Relaxed structures: ZrSnGe4Si2O16

A uniaxial stress strained ZrSnGe4Si2O16 along [001]. Positive strain is tensile. Indices refer to the conventional cell of the ordered crystal (Cm). The atoms and the rest of the lattice relaxed, so that the only stress is the imposed one.

ZrSnGe4Si2O16 (Cm), -0.8% uniaxial strain along [001], relaxed in r2SCAN (VASP):
{"group": "Cm", "cell": {"a": 8.926, "b": 5.839, "c": 9.912, "beta": 115.98}, "sites": [["Ge", "2a", 0.2523, 0, 0.5065], ["Ge", "2a", 0.253, 0.5, 0.5071], ["Ge", "4b", 0.3814, 0.2485, 0.2641], ["O", "2a", 0.0247, 0, 0.3581], ["O", "2a", 0.0265, 0.5, 0.361], ["O", "2a", 0.2396, 0.5, 0.165], ["O", "2a", 0.2402, 0, 0.1693], ["O", "2a", 0.2515, 0.5, 0.8246], ["O", "2a", 0.2542, 0, 0.8274], ["O", "2a", 0.4803, 0, 0.6461], ["O", "2a", 0.4828, 0.5, 0.6481], ["O", "4b", 0.0557, 0.2498, 0.8804], ["O", "4b", 0.2003, 0.2498, 0.6029], ["O", "4b", 0.2964, 0.2505, 0.4087], ["O", "4b", 0.4467, 0.2471, 0.1071], ["Si", "4b", 0.1194, 0.2516, 0.7371], ["Sn", "2a", 0.4986, 0, 0.9916], ["Zr", "2a", 0.4964, 0.5, 0.9945]]}

ZrSnGe4Si2O16 (Cm), -0.8% uniaxial strain along [001], relaxed in PBEsol (VASP):
{"group": "Cm", "cell": {"a": 8.953, "b": 5.846, "c": 9.939, "beta": 116.09}, "sites": [["Ge", "2a", 0.2524, 0, 0.5066], ["Ge", "2a", 0.2533, 0.5, 0.5072], ["Ge", "4b", 0.3812, 0.2482, 0.2639], ["O", "2a", 0.024, 0, 0.3584], ["O", "2a", 0.0259, 0.5, 0.3614], ["O", "2a", 0.2396, 0.5, 0.1647], ["O", "2a", 0.2398, 0, 0.1684], ["O", "2a", 0.2516, 0.5, 0.8254], ["O", "2a", 0.254, 0, 0.8275], ["O", "2a", 0.481, 0, 0.6462], ["O", "2a", 0.4836, 0.5, 0.6477], ["O", "4b", 0.0554, 0.2479, 0.8806], ["O", "4b", 0.2014, 0.25, 0.6034], ["O", "4b", 0.2954, 0.2504, 0.4082], ["O", "4b", 0.4471, 0.2481, 0.107], ["Si", "4b", 0.1196, 0.2517, 0.7372], ["Sn", "2a", 0.4986, 0, 0.9912], ["Zr", "2a", 0.496, 0.5, 0.9947]]}

ZrSnGe4Si2O16 (Cm), -1.6% uniaxial strain along [001], relaxed in r2SCAN (VASP):
{"group": "Cm", "cell": {"a": 8.946, "b": 5.854, "c": 9.832, "beta": 116.03}, "sites": [["Ge", "2a", 0.2521, 0, 0.5063], ["Ge", "2a", 0.2529, 0.5, 0.5071], ["Ge", "4b", 0.3815, 0.2484, 0.2641], ["O", "2a", 0.0246, 0, 0.3589], ["O", "2a", 0.0263, 0.5, 0.3621], ["O", "2a", 0.2404, 0.5, 0.1637], ["O", "2a", 0.2408, 0, 0.1683], ["O", "2a", 0.2508, 0.5, 0.8257], ["O", "2a", 0.2537, 0, 0.8285], ["O", "2a", 0.4803, 0, 0.6451], ["O", "2a", 0.4828, 0.5, 0.6471], ["O", "4b", 0.0545, 0.2497, 0.8798], ["O", "4b", 0.2014, 0.2498, 0.6038], ["O", "4b", 0.2951, 0.2507, 0.4076], ["O", "4b", 0.4484, 0.2465, 0.1081], ["Si", "4b", 0.1193, 0.2515, 0.7371], ["Sn", "2a", 0.4987, 0, 0.9914], ["Zr", "2a", 0.4962, 0.5, 0.9948]]}

ZrSnGe4Si2O16 (Cm), -1.6% uniaxial strain along [001], relaxed in PBEsol (VASP):
{"group": "Cm", "cell": {"a": 8.972, "b": 5.862, "c": 9.859, "beta": 116.14}, "sites": [["Ge", "2a", 0.2523, 0, 0.5065], ["Ge", "2a", 0.2532, 0.5, 0.5071], ["Ge", "4b", 0.3813, 0.2481, 0.264], ["O", "2a", 0.024, 0, 0.3591], ["O", "2a", 0.0257, 0.5, 0.3623], ["O", "2a", 0.2402, 0, 0.1678], ["O", "2a", 0.2404, 0.5, 0.1635], ["O", "2a", 0.251, 0.5, 0.8265], ["O", "2a", 0.2536, 0, 0.8283], ["O", "2a", 0.4809, 0, 0.6453], ["O", "2a", 0.4836, 0.5, 0.6467], ["O", "4b", 0.0544, 0.2477, 0.8801], ["O", "4b", 0.2023, 0.2501, 0.6042], ["O", "4b", 0.2942, 0.2505, 0.4072], ["O", "4b", 0.4485, 0.2473, 0.1079], ["Si", "4b", 0.1195, 0.2515, 0.7372], ["Sn", "2a", 0.4988, 0, 0.9909], ["Zr", "2a", 0.4958, 0.5, 0.9952]]}

ZrSnGe4Si2O16 (Cm), -2.4% uniaxial strain along [001], relaxed in r2SCAN (VASP):
{"group": "Cm", "cell": {"a": 8.97, "b": 5.869, "c": 9.752, "beta": 116.11}, "sites": [["Ge", "2a", 0.252, 0, 0.5062], ["Ge", "2a", 0.2528, 0.5, 0.507], ["Ge", "4b", 0.3816, 0.2484, 0.2641], ["O", "2a", 0.0244, 0, 0.36], ["O", "2a", 0.026, 0.5, 0.3632], ["O", "2a", 0.2412, 0.5, 0.1623], ["O", "2a", 0.2415, 0, 0.167], ["O", "2a", 0.2502, 0.5, 0.8269], ["O", "2a", 0.253, 0, 0.8298], ["O", "2a", 0.4803, 0, 0.6439], ["O", "2a", 0.4827, 0.5, 0.6461], ["O", "4b", 0.0532, 0.2501, 0.8791], ["O", "4b", 0.2027, 0.2497, 0.6048], ["O", "4b", 0.2934, 0.2507, 0.4063], ["O", "4b", 0.4503, 0.2464, 0.1093], ["Si", "4b", 0.1192, 0.2516, 0.7371], ["Sn", "2a", 0.4987, 0, 0.9916], ["Zr", "2a", 0.4962, 0.5, 0.9947]]}

ZrSnGe4Si2O16 (Cm), -2.4% uniaxial strain along [001], relaxed in PBEsol (VASP):
{"group": "Cm", "cell": {"a": 8.994, "b": 5.877, "c": 9.779, "beta": 116.22}, "sites": [["Ge", "2a", 0.2522, 0, 0.5064], ["Ge", "2a", 0.2531, 0.5, 0.507], ["Ge", "4b", 0.3814, 0.2481, 0.2639], ["O", "2a", 0.0238, 0, 0.36], ["O", "2a", 0.0256, 0.5, 0.3633], ["O", "2a", 0.2409, 0, 0.1666], ["O", "2a", 0.2411, 0.5, 0.1623], ["O", "2a", 0.2504, 0.5, 0.8275], ["O", "2a", 0.2531, 0, 0.8295], ["O", "2a", 0.4809, 0, 0.6443], ["O", "2a", 0.4836, 0.5, 0.6458], ["O", "4b", 0.0532, 0.248, 0.8795], ["O", "4b", 0.2034, 0.25, 0.605], ["O", "4b", 0.2928, 0.2505, 0.406], ["O", "4b", 0.4501, 0.2471, 0.1089], ["Si", "4b", 0.1194, 0.2516, 0.7372], ["Sn", "2a", 0.4987, 0, 0.9911], ["Zr", "2a", 0.4958, 0.5, 0.9952]]}

ZrSnGe4Si2O16 (Cm), -2.4% uniaxial strain along [001], other dimensions held, relaxed in r2SCAN (VASP):
{"group": "Cm", "cell": {"a": 8.863, "b": 5.824, "c": 9.752, "beta": 115.38}, "sites": [["Ge", "2a", 0.2523, 0, 0.5062], ["Ge", "2a", 0.253, 0.5, 0.5072], ["Ge", "4b", 0.3815, 0.2484, 0.2642], ["O", "2a", 0.0253, 0, 0.3585], ["O", "2a", 0.0267, 0.5, 0.3619], ["O", "2a", 0.2397, 0, 0.1689], ["O", "2a", 0.2398, 0.5, 0.1638], ["O", "2a", 0.2514, 0.5, 0.8255], ["O", "2a", 0.2542, 0, 0.8281], ["O", "2a", 0.4801, 0, 0.6454], ["O", "2a", 0.4825, 0.5, 0.6473], ["O", "4b", 0.0548, 0.2495, 0.8799], ["O", "4b", 0.2009, 0.2497, 0.6033], ["O", "4b", 0.296, 0.2508, 0.408], ["O", "4b", 0.4475, 0.2455, 0.1081], ["Si", "4b", 0.1194, 0.2514, 0.737], ["Sn", "2a", 0.4989, 0, 0.9912], ["Zr", "2a", 0.4959, 0.5, 0.9953]]}

ZrSnGe4Si2O16 (Cm), -2.4% uniaxial strain along [001], other dimensions held, relaxed in PBEsol (VASP):
{"group": "Cm", "cell": {"a": 8.884, "b": 5.832, "c": 9.779, "beta": 115.45}, "sites": [["Ge", "2a", 0.2523, 0, 0.5064], ["Ge", "2a", 0.2533, 0.5, 0.5071], ["Ge", "4b", 0.3812, 0.248, 0.264], ["O", "2a", 0.0246, 0, 0.3585], ["O", "2a", 0.0262, 0.5, 0.362], ["O", "2a", 0.2388, 0, 0.1685], ["O", "2a", 0.2398, 0.5, 0.1637], ["O", "2a", 0.2516, 0.5, 0.8261], ["O", "2a", 0.2545, 0, 0.8275], ["O", "2a", 0.4806, 0, 0.6459], ["O", "2a", 0.4834, 0.5, 0.647], ["O", "4b", 0.055, 0.2471, 0.8804], ["O", "4b", 0.2017, 0.2501, 0.6035], ["O", "4b", 0.2954, 0.2506, 0.4077], ["O", "4b", 0.4474, 0.2457, 0.1077], ["Si", "4b", 0.1196, 0.2513, 0.7371], ["Sn", "2a", 0.4991, 0, 0.9905], ["Zr", "2a", 0.4953, 0.5, 0.9959]]}
